Relaxed structures: LiZnSb

Hydrostatic pressure was applied to LiZnSb. The atoms and the lattice relaxed at each pressure.

LiZnSb (P63mc), relaxed in r2SCAN+rVV10 (VASP):
{"group": "P6_3mc", "cell": {"a": 4.406, "c": 7.139}, "sites": [["Li", "2a", 0, 0, 0.1802], ["Sb", "2b", "1/3", "2/3", 0.3919], ["Zn", "2b", "1/3", "2/3", 0.0089]]}

LiZnSb (P63mc), relaxed in PBE+D3 (SIESTA):
{"group": "P6_3mc", "cell": {"a": 4.46, "c": 7.111}, "sites": [["Li", "2a", 0, 0, 0.1826], ["Sb", "2b", "1/3", "2/3", 0.3925], ["Zn", "2b", "1/3", "2/3", 0.0059]]}

LiZnSb (P63mc), at 1.5 GPa, relaxed in r2SCAN (VASP) (doubtful):
{"group": "P6_3mc", "cell": {"a": 4.381, "c": 7.095}, "sites": [["Li", "2a", 0, 0, 0.1744], ["Sb", "2b", "1/3", "2/3", 0.3947], ["Zn", "2b", "1/3", "2/3", 0.0119]]}

LiZnSb (P63mc), at 1.5 GPa, relaxed in PBE (VASP):
{"group": "P6_3mc", "cell": {"a": 4.421, "c": 7.148}, "sites": [["Li", "2a", 0, 0, 0.1754], ["Sb", "2b", "1/3", "2/3", 0.3941], ["Zn", "2b", "1/3", "2/3", 0.0114]]}

LiZnSb (P63mc), at 1.5 GPa, relaxed in r2SCAN+rVV10 (VASP):
{"group": "P6_3mc", "cell": {"a": 4.367, "c": 7.076}, "sites": [["Li", "2a", 0, 0, 0.1724], ["Sb", "2b", "1/3", "2/3", 0.3954], ["Zn", "2b", "1/3", "2/3", 0.0132]]}

LiZnSb (P63mc), at 1.5 GPa, relaxed in PBE+D3 (SIESTA):
{"group": "P6_3mc", "cell": {"a": 4.421, "c": 7.023}, "sites": [["Li", "2a", 0, 0, 0.1816], ["Sb", "2b", "1/3", "2/3", 0.3934], ["Zn", "2b", "1/3", "2/3", 0.0059]]}

LiZnSb (P63mc), at 3 GPa, relaxed in r2SCAN (VASP):
{"group": "P6_3mc", "cell": {"a": 4.349, "c": 7.033}, "sites": [["Li", "2a", 0, 0, 0.1774], ["Sb", "2b", "1/3", "2/3", 0.3933], ["Zn", "2b", "1/3", "2/3", 0.0103]]}

LiZnSb (P63mc), at 3 GPa, relaxed in PBE (VASP):
{"group": "P6_3mc", "cell": {"a": 4.384, "c": 7.074}, "sites": [["Li", "2a", 0, 0, 0.1751], ["Sb", "2b", "1/3", "2/3", 0.3945], ["Zn", "2b", "1/3", "2/3", 0.0114]]}

LiZnSb (P63mc), at 3 GPa, relaxed in r2SCAN+rVV10 (VASP):
{"group": "P6_3mc", "cell": {"a": 4.337, "c": 7.009}, "sites": [["Li", "2a", 0, 0, 0.1789], ["Sb", "2b", "1/3", "2/3", 0.3926], ["Zn", "2b", "1/3", "2/3", 0.0095]]}

LiZnSb (P63mc), at 3 GPa, relaxed in PBE+D3 (SIESTA):
{"group": "P6_3mc", "cell": {"a": 4.385, "c": 6.959}, "sites": [["Li", "2a", 0, 0, 0.1811], ["Sb", "2b", "1/3", "2/3", 0.394], ["Zn", "2b", "1/3", "2/3", 0.0059]]}

LiZnSb (P63mc), at 6 GPa, relaxed in r2SCAN (VASP):
{"group": "P6_3mc", "cell": {"a": 4.294, "c": 6.915}, "sites": [["Li", "2a", 0, 0, 0.1752], ["Sb", "2b", "1/3", "2/3", 0.3946], ["Zn", "2b", "1/3", "2/3", 0.0111]]}

LiZnSb (P63mc), at 6 GPa, relaxed in PBE (VASP):
{"group": "P6_3mc", "cell": {"a": 4.322, "c": 6.951}, "sites": [["Li", "2a", 0, 0, 0.1748], ["Sb", "2b", "1/3", "2/3", 0.395], ["Zn", "2b", "1/3", "2/3", 0.0113]]}

LiZnSb (P63mc), at 6 GPa, relaxed in r2SCAN+rVV10 (VASP):
{"group": "P6_3mc", "cell": {"a": 4.282, "c": 6.89}, "sites": [["Li", "2a", 0, 0, 0.1758], ["Sb", "2b", "1/3", "2/3", 0.3945], ["Zn", "2b", "1/3", "2/3", 0.0107]]}

LiZnSb (P63mc), at 6 GPa, relaxed in PBE+D3 (SIESTA):
{"group": "P6_3mc", "cell": {"a": 4.328, "c": 6.838}, "sites": [["Li", "2a", 0, 0, 0.1795], ["Sb", "2b", "1/3", "2/3", 0.395], ["Zn", "2b", "1/3", "2/3", 0.0065]]}
